Relaxed structures: Cd3Zn3S4Se2

In Cd3Zn3S4Se2, one Se atom in 4 was replaced by P or Te. All runs used one cell of 24 atoms, in which the atoms and the lattice relaxed.

Cd3Zn3S4Se2 (P-4m2), relaxed in r2SCAN:
{"group": "P-4m2", "cell": {"a": 4.021, "c": 17.356}, "sites": [["Cd", "1c", 0.5, 0.5, 0.5], ["Cd", "2f", 0.5, 0.5, 0.161], ["S", "2g", 0, 0.5, 0.589], ["S", "2g", 0, 0.5, 0.928], ["Se", "2g", 0, 0.5, 0.2581], ["Zn", "1a", 0, 0, 0], ["Zn", "2e", 0, 0, 0.3387]]}

Cd3Zn3S4Se2 (P-4m2), relaxed in PBEsol:
{"group": "P-4m2", "cell": {"a": 3.993, "c": 17.207}, "sites": [["Cd", "1c", 0.5, 0.5, 0.5], ["Cd", "2f", 0.5, 0.5, 0.1608], ["S", "2g", 0, 0.5, 0.5888], ["S", "2g", 0, 0.5, 0.9279], ["Se", "2g", 0, 0.5, 0.2579], ["Zn", "1a", 0, 0, 0], ["Zn", "2e", 0, 0, 0.3389]]}

Cd3Zn3S4Se2 (P-4m2), relaxed in r2SCAN+D3(BJ)-ATM:
{"group": "P-4m2", "cell": {"a": 4.004, "c": 17.297}, "sites": [["Cd", "1c", 0.5, 0.5, 0.5], ["Cd", "2f", 0.5, 0.5, 0.1609], ["S", "2g", 0, 0.5, 0.5891], ["S", "2g", 0, 0.5, 0.9281], ["Se", "2g", 0, 0.5, 0.2581], ["Zn", "1a", 0, 0, 0], ["Zn", "2e", 0, 0, 0.3387]]}

Cd3Zn3S4Se2 (P-4m2), relaxed in HSE06:
{"group": "P-4m2", "cell": {"a": 4.042, "c": 17.379}, "sites": [["Cd", "1c", 0.5, 0.5, 0.5], ["Cd", "2f", 0.5, 0.5, 0.161], ["S", "2g", 0, 0.5, 0.5884], ["S", "2g", 0, 0.5, 0.9274], ["Se", "2g", 0, 0.5, 0.2576], ["Zn", "1a", 0, 0, 0], ["Zn", "2e", 0, 0, 0.3386]]}

Cd3Zn3S4Se2 (P-4m2), relaxed in HISS:
{"group": "P-4m2", "cell": {"a": 4.016, "c": 17.286}, "sites": [["Cd", "1c", 0.5, 0.5, 0.5], ["Cd", "2f", 0.5, 0.5, 0.161], ["S", "2g", 0, 0.5, 0.5885], ["S", "2g", 0, 0.5, 0.9274], ["Se", "2g", 0, 0.5, 0.2576], ["Zn", "1a", 0, 0, 0], ["Zn", "2e", 0, 0, 0.3386]]}

P substituting for Se in Cd3Zn3S4Se2 (P-4m2), 1 in 4, spin-polarized, relaxed in r2SCAN:
24
Lattice="-3.9995 3.9577 0 -3.9995 -3.9577 0 3.9995 0 17.5453" pbc="T T T"
Zn -3.987 0 0.009
Zn -0.013 0 0.009
S -4 -1.979 1.284
S -4 1.979 1.284
Cd -2 -2.093 2.852
Cd -2 2.093 2.852
Se -2 0 4.525
P -5.999 0 4.583
Zn -4.081 0 5.896
Zn 0.082 0 5.896
S -4 -1.979 7.201
S -4 1.979 7.201
Cd -2 -1.972 8.75
Cd -2 1.972 8.75
S -2 0 10.337
S 2 0 10.328
Zn -4.004 0 11.593
Zn 0.004 0 11.593
Se 0 -1.979 13.021
Se 0 1.979 13.021
Cd -2 -1.971 14.717
Cd -2 1.971 14.717
S -2 0 16.301
S 2 0 16.282

P substituting for Se in Cd3Zn3S4Se2 (P-4m2), 1 in 4, spin-polarized, relaxed in PBEsol (doubtful):
24
Lattice="-3.9508 3.9368 0 -3.9508 -3.9368 0 3.9508 0 17.4242" pbc="T T T"
Zn -3.939 0 0.018
Zn -0.012 0 0.018
S -3.951 -1.968 1.28
S -3.951 1.968 1.28
Cd -1.975 -2.089 2.846
Cd -1.975 2.089 2.846
P -5.926 0 4.524
Se -1.975 0 4.481
Zn -4.031 0 5.855
Zn 0.08 0 5.855
S -3.951 -1.968 7.146
S -3.951 1.968 7.146
Cd -1.975 -1.962 8.691
Cd -1.975 1.962 8.691
S 1.975 0 10.247
S -1.975 0 10.255
Zn -3.955 0 11.513
Zn 0.004 0 11.513
Se 0 -1.968 12.931
Se 0 1.968 12.931
Cd -1.975 -1.961 14.626
Cd -1.975 1.961 14.626
S -1.975 0 16.183
S 1.975 0 16.166

P substituting for Se in Cd3Zn3S4Se2 (P-4m2), 1 in 4, spin-polarized, relaxed in r2SCAN+D3(BJ)-ATM:
24
Lattice="-3.9822 3.9391 0 -3.9822 -3.9391 0 3.9822 0 17.493" pbc="T T T"
Zn -3.969 0 0.009
Zn -0.013 0 0.009
S -3.982 -1.97 1.281
S -3.982 1.97 1.281
Cd -1.991 -2.085 2.844
Cd -1.991 2.085 2.844
Se -1.991 0 4.511
P -5.973 0 4.57
Zn -4.062 0 5.878
Zn 0.079 0 5.878
S -3.982 -1.97 7.179
S -3.982 1.97 7.179
Cd -1.991 -1.963 8.722
Cd -1.991 1.963 8.722
S -1.991 0 10.306
S 1.991 0 10.297
Zn -3.986 0 11.556
Zn 0.004 0 11.556
Se 0 -1.97 12.982
Se 0 1.97 12.982
Cd -1.991 -1.961 14.673
Cd -1.991 1.961 14.673
S 1.991 0 16.235
S -1.991 0 16.254

Te substituting for Se in Cd3Zn3S4Se2 (P-4m2), 1 in 4, relaxed in r2SCAN:
24
Lattice="-4.0558 4.0458 0 -4.0558 -4.0458 0 4.0558 0 17.4329" pbc="T T T"
S -4.056 -2.023 1.177
S -4.056 2.023 1.177
Cd -2.028 -1.934 2.708
Cd -2.028 1.934 2.708
Te -6.084 0 4.477
Se -2.028 0 4.516
Zn -3.976 0 5.994
Zn -0.08 0 5.994
S -4.056 -2.023 7.247
S -4.056 2.023 7.247
Cd -2.028 -2.043 8.777
Cd -2.028 2.043 8.777
S -2.028 0 10.294
S 2.028 0 10.327
Zn -4.044 0 11.549
Zn -0.012 0 11.549
Se 0 -2.023 12.937
Se 0 2.023 12.937
Cd -2.028 -2.037 14.606
Cd -2.028 2.037 14.606
S -2.028 0 16.122
S 2.028 0 16.157
Zn -4.035 0 17.371
Zn -0.021 0 17.371

Te substituting for Se in Cd3Zn3S4Se2 (P-4m2), 1 in 4, relaxed in PBEsol:
24
Lattice="-4.0261 4.0161 0 -4.0261 -4.0161 0 4.0261 0 17.2875" pbc="T T T"
S -4.026 -2.008 1.171
S -4.026 2.008 1.171
Cd -2.013 -1.923 2.683
Cd -2.013 1.923 2.683
Te -6.039 0 4.441
Se -2.013 0 4.471
Zn -3.946 0 5.947
Zn -0.08 0 5.947
S -4.026 -2.008 7.189
S -4.026 2.008 7.189
Cd -2.013 -2.029 8.702
Cd -2.013 2.029 8.702
S -2.013 0 10.202
S 2.013 0 10.237
Zn -4.014 0 11.449
Zn -0.012 0 11.449
Se 0 -2.008 12.832
Se 0 2.008 12.832
Cd -2.013 -2.023 14.487
Cd -2.013 2.023 14.487
S -2.013 0 15.985
S 2.013 0 16.021
Zn -4.006 0 17.228
Zn -0.02 0 17.228

Te substituting for Se in Cd3Zn3S4Se2 (P-4m2), 1 in 4, relaxed in r2SCAN+D3(BJ)-ATM:
24
Lattice="-4.039 4.0288 0 -4.039 -4.0288 0 4.039 0 17.3695" pbc="T T T"
S -4.039 -2.014 1.172
S -4.039 2.014 1.172
Cd -2.019 -1.923 2.697
Cd -2.019 1.923 2.697
Te -6.058 0 4.46
Se -2.019 0 4.5
Zn -3.96 0 5.974
Zn -0.079 0 5.974
S -4.039 -2.014 7.221
S -4.039 2.014 7.221
Cd -2.019 -2.035 8.745
Cd -2.019 2.035 8.745
S -2.019 0 10.257
S 2.019 0 10.29
Zn -4.027 0 11.506
Zn -0.012 0 11.506
Se 0 -2.014 12.89
Se 0 2.014 12.89
Cd -2.019 -2.03 14.554
Cd -2.019 2.03 14.554
S -2.019 0 16.063
S 2.019 0 16.1
Zn -4.017 0 17.308
Zn -0.022 0 17.308

Te substituting for Se in Cd3Zn3S4Se2 (P-4m2), 1 in 4, relaxed in HSE06:
24
Lattice="-4.0755 4.0662 0 -4.0755 -4.0662 0 4.0755 0 17.4616" pbc="T T T"
S -4.076 -2.033 1.192
S -4.076 2.033 1.192
Cd -2.038 -1.952 2.715
Cd -2.038 1.952 2.715
Te -6.113 0 4.483
Se -2.038 0 4.507
Zn -3.993 0 6.001
Zn -0.083 0 6.001
S -4.076 -2.033 7.268
S -4.076 2.033 7.268
Cd -2.038 -2.053 8.79
Cd -2.038 2.053 8.79
S -2.038 0 10.301
S 2.038 0 10.331
Zn -4.065 0 11.569
Zn -0.011 0 11.569
Se 0 -2.033 12.968
Se 0 2.033 12.968
Cd -2.038 -2.046 14.63
Cd -2.038 2.046 14.63
S -2.038 0 16.139
S 2.038 0 16.17
Zn -4.056 0 17.401
Zn -0.019 0 17.401

Te substituting for Se in Cd3Zn3S4Se2 (P-4m2), 1 in 4, relaxed in HISS:
24
Lattice="-4.0492 4.0398 0 -4.0492 -4.0398 0 4.0492 0 17.3672" pbc="T T T"
S -4.049 -2.02 1.185
S -4.049 2.02 1.185
Cd -2.025 -1.937 2.7
Cd -2.025 1.937 2.7
Te -6.074 0 4.458
Se -2.025 0 4.485
Zn -3.967 0 5.97
Zn -0.082 0 5.97
S -4.049 -2.02 7.228
S -4.049 2.02 7.228
Cd -2.025 -2.039 8.743
Cd -2.025 2.039 8.743
S -2.025 0 10.247
S 2.025 0 10.276
Zn -4.039 0 11.507
Zn -0.011 0 11.507
Se 0 -2.02 12.897
Se 0 2.02 12.897
Cd -2.025 -2.032 14.55
Cd -2.025 2.032 14.55
S -2.025 0 16.053
S 2.025 0 16.083
Zn -4.03 0 17.307
Zn -0.019 0 17.307
